Ga2Sn4BiAs (Aem2)

This crystal was derived from GaSn2Bi (I-42d) by replacing 50% of the Bi by As in an ordered pattern, then rearranging the Ga and Bi atoms into a pattern of space group C2.

How was it computed?
The geometry is from PBEsol (420 eV cutoff) under symmetry constraints. Single-point runs followed with the hybrid HSE06. Values from the machine-learned potential PET-OMat-S follow a separate relaxation.

Computing times, on virtual CPUs of a shared AMD EPYC server
Method | k-points | One run
PBEsol | 5×5×4 | 1.8 min on 2 CPUs
r2SCAN | 5×5×4 | 76 s on 2 CPUs
HSE06 | 5×5×4 | 1.8 min on 16 CPUs
PET-OMat-S | n/a | under 1 s on 1 CPU
One run is the wall time to compute the 16-atom cell from scratch, at fixed geometry with those k-points, plus any analysis of its bands, orbitals and charges, which differs between methods.

HSE06 tends to make a metal's bands too wide and its moments too large, so a GGA is often nearer to measurement. The density of states is a broadened average over interpolated bands, and can be 20% or more from the value at the Fermi level itself.

Where are the atoms?
{"space_group": "Aem2 (No. 39)", "abc_angstrom": [8.912, 8.877, 12.599], "angles": [90, 90, 90], "sites": [["Ga", "4c", 0.2373, 0.25, 0.7494], ["Ga", "4a", 0, 0, 0.0088], ["Bi", "4b", 0.5, 0, 0.4927], ["Sn", "4c", 0.0008, 0.25, 0.619], ["Sn", "4c", 0.5044, 0.25, 0.1431], ["Sn", "8d", 0.2205, 0.0028, 0.8689], ["As", "4c", 0.2413, 0.25, 0.2493]]}

What does the calculation predict?
Formation energy (eV/atom): PBEsol gives 0.042, PET-OMat-S gives 0.021
Volume per atom (Å³): PBEsol gives 31.15, PET-OMat-S gives 32.88
Bulk modulus (GPa): PET-OMat-S gives 37
Density of states within 0.4 eV of E_F (states/eV per atom): PBEsol gives 0.17, HSE06 gives 0.08
Shear modulus (GPa): PET-OMat-S gives 19
Debye temperature from elasticity (K): PET-OMat-S gives 187

It has no band gap in PBEsol. It has none in HSE06 either.

What is known of its stability?
At 0 K, r2SCAN in a DFT program finds no imaginary vibration at the zone centre. In PBEsol another ordering, of space group C2, lies 8 meV/atom lower.